Tetragonal ZrVN2 from first principles

This crystal was modelled from ZrTiN2 (C2/m; itself made from TiN by substitution) by relaxing it anew from a structure of space group P4/mmm, then replacing Ti by V.

GPAW relaxed the cell in PBEsol, with GPAW's PBE PAW data sets, plane waves to 850 eV, Gaussian smearing of 0.1 eV. A copy was also relaxed with the machine-learned potential PET-OMat-S, MS2 (VASP) and LDA (VASP).

Computing times, on virtual CPUs of a shared server
Method | k-points | One run
PBEsol (GPAW) | 12×12×9 | 2.4 min on 8 CPUs
LDA (VASP) | 12×12×9 | not given
MS2 (VASP) | 12×12×9 | not given
PET-OMat-S | n/a | under 1 s on 1 CPU
One run is the wall time to compute the 4-atom cell from scratch, at fixed geometry with those k-points, plus any analysis of its bands, orbitals and charges, which differs between methods.

A machine-learned potential finds that this structure, once disturbed, distorts and gains at least 7 meV per atom. The Fermi velocity is from interpolated bands, which at times puts it 10 to 20% too low. The density of states is a broadened average over interpolated bands, and can be 20% or more from the value at the Fermi level itself. The spins were started parallel, and another order may lie lower.

Property | Method and value
Formation energy (eV/atom) | PBEsol gives −1.414, PET-OMat-S gives −1.320
Spin moment per atom (μB) | PBEsol gives 0.20, MS2 gives 0.52, LDA gives 0.00
Volume per atom (Å³) | PBEsol gives 10.37, PET-OMat-S gives 10.75
Bulk modulus (GPa) | PET-OMat-S gives 240
Density of states at E_F (states/eV per atom) | PBEsol gives 0.73, MS2 gives 0.28, LDA gives 0.73
Mean Fermi velocity (10⁵ m/s) | PBEsol gives 4.2, MS2 gives 5.9, LDA gives 4.6

It has no band gap in PBEsol, and the states at the Fermi level are mainly V d.

At 0 K, PET-OMat-S finds it unstable, with imaginary vibration in a supercell of 32 atoms (down to 127i cm⁻¹).

data_ZrVN2
_symmetry_space_group_name_H-M 'P4/mmm'
_symmetry_Int_Tables_number 123
_cell_length_a 3.083
_cell_length_b 3.083
_cell_length_c 4.363
_cell_angle_alpha 90
_cell_angle_beta 90
_cell_angle_gamma 90
loop_
_atom_site_label
_atom_site_fract_x
_atom_site_fract_y
_atom_site_fract_z
N1 0 0 0.5
N2 0.5 0.5 0
V1 0.5 0.5 0.5
Zr1 0 0 0